Relaxed structures: IrPdGe

One point defect at a time was put into IrPdGe: Ge vacancy; Ge-on-Pd antisite; Ir vacancy. The perfect cell has 24 atoms. Its lattice was held, and the atoms relaxed.

IrPdGe (P4/nmm), relaxed in r2SCAN (VASP):
{"group": "P4/nmm", "origin": 2, "cell": {"a": 3.888, "c": 6.262}, "sites": [["Ge", "2c", 0.25, 0.25, 0.2435], ["Ir", "2a", 0.25, 0.75, 0], ["Pd", "2c", 0.25, 0.25, 0.625]]}

IrPdGe (P4/nmm), relaxed in PBEsol (VASP):
{"group": "P4/nmm", "origin": 2, "cell": {"a": 3.845, "c": 6.256}, "sites": [["Ge", "2c", 0.25, 0.25, 0.2503], ["Ir", "2a", 0.25, 0.75, 0], ["Pd", "2c", 0.25, 0.25, 0.6318]]}

A neutral Ge vacancy in IrPdGe (P4/nmm), 24-atom cell, relaxed in r2SCAN (VASP) (doubtful: the cell's symmetry or starting geometry may have kept it from a lower structure):
{"group": "I4mm", "cell": {"a": 7.776, "c": 12.525}, "sites": [["Ge", "2a", 0, 0, 0.616], ["Ge", "4b", 0, 0.5, 0.1195], ["Ge", "8c", 0.243, 0.243, 0.8769], ["Ir", "8d", 0, 0.2334, 0.0122], ["Ir", "8d", 0, 0.2533, 0.4933], ["Pd", "2a", 0, 0, 0.3187], ["Pd", "2a", 0, 0, 0.8114], ["Pd", "4b", 0, 0.5, 0.3106], ["Pd", "8c", 0.2344, 0.2344, 0.6846]]}

A neutral Ge vacancy in IrPdGe (P4/nmm), 24-atom cell, relaxed in PBEsol (VASP) (doubtful: the cell's symmetry or starting geometry may have kept it from a lower structure):
{"group": "I4mm", "cell": {"a": 7.689, "c": 12.512}, "sites": [["Ge", "2a", 0, 0, 0.6168], ["Ge", "4b", 0, 0.5, 0.1237], ["Ge", "8c", 0.2412, 0.2412, 0.8739], ["Ir", "8d", 0, 0.2333, 0.0148], ["Ir", "8d", 0, 0.2545, 0.4918], ["Pd", "2a", 0, 0, 0.3224], ["Pd", "2a", 0, 0, 0.813], ["Pd", "4b", 0, 0.5, 0.3147], ["Pd", "8c", 0.232, 0.232, 0.681]]}

A neutral Ge-on-Pd antisite in IrPdGe (P4/nmm), 24-atom cell, relaxed in r2SCAN (VASP) (doubtful: the cell's symmetry or starting geometry may have kept it from a lower structure):
{"group": "I4mm", "cell": {"a": 7.776, "c": 12.525}, "sites": [["Ge", "2a", 0, 0, 0.1416], ["Ge", "2a", 0, 0, 0.3514], ["Ge", "2a", 0, 0, 0.6061], ["Ge", "4b", 0, 0.5, 0.1263], ["Ge", "8c", 0.226, 0.226, 0.876], ["Ir", "8d", 0, 0.2502, 0.0173], ["Ir", "8d", 0, 0.2537, 0.4794], ["Pd", "2a", 0, 0, 0.8096], ["Pd", "4b", 0, 0.5, 0.3137], ["Pd", "8c", 0.2192, 0.2192, 0.6801]]}

A neutral Ge-on-Pd antisite in IrPdGe (P4/nmm), 24-atom cell, relaxed in PBEsol (VASP) (doubtful: the cell's symmetry or starting geometry may have kept it from a lower structure):
{"group": "I4mm", "cell": {"a": 7.689, "c": 12.512}, "sites": [["Ge", "2a", 0, 0, 0.1447], ["Ge", "2a", 0, 0, 0.3515], ["Ge", "2a", 0, 0, 0.6077], ["Ge", "4b", 0, 0.5, 0.1292], ["Ge", "8c", 0.2262, 0.2262, 0.8733], ["Ir", "8d", 0, 0.2498, 0.0172], ["Ir", "8d", 0, 0.2546, 0.4806], ["Pd", "2a", 0, 0, 0.8089], ["Pd", "4b", 0, 0.5, 0.3162], ["Pd", "8c", 0.2213, 0.2213, 0.6779]]}

A neutral Ir vacancy in IrPdGe (P4/nmm), 24-atom cell, relaxed in r2SCAN (VASP) (doubtful: the cell's symmetry or starting geometry may have kept it from a lower structure):
{"group": "I-4m2", "cell": {"a": 7.776, "c": 12.525}, "sites": [["Ge", "8i", 0, 0.2352, 0.3664], ["Ge", "8i", 0, 0.27, 0.871], ["Ir", "2c", 0, 0.5, 0.25], ["Ir", "4e", 0, 0, 0.2302], ["Ir", "8h", 0.2434, 0.2566, 0.75], ["Pd", "8i", 0, 0.2515, 0.5609], ["Pd", "8i", 0, 0.2762, 0.0635]]}

A neutral Ir vacancy in IrPdGe (P4/nmm), 24-atom cell, relaxed in PBEsol (VASP) (doubtful: the cell's symmetry or starting geometry may have kept it from a lower structure):
{"group": "I-4m2", "cell": {"a": 7.689, "c": 12.512}, "sites": [["Ge", "8i", 0, 0.229, 0.3667], ["Ge", "8i", 0, 0.2753, 0.8752], ["Ir", "2c", 0, 0.5, 0.25], ["Ir", "4e", 0, 0, 0.2217], ["Ir", "8h", 0.2423, 0.2577, 0.75], ["Pd", "8i", 0, 0.2492, 0.5619], ["Pd", "8i", 0, 0.2854, 0.068]]}
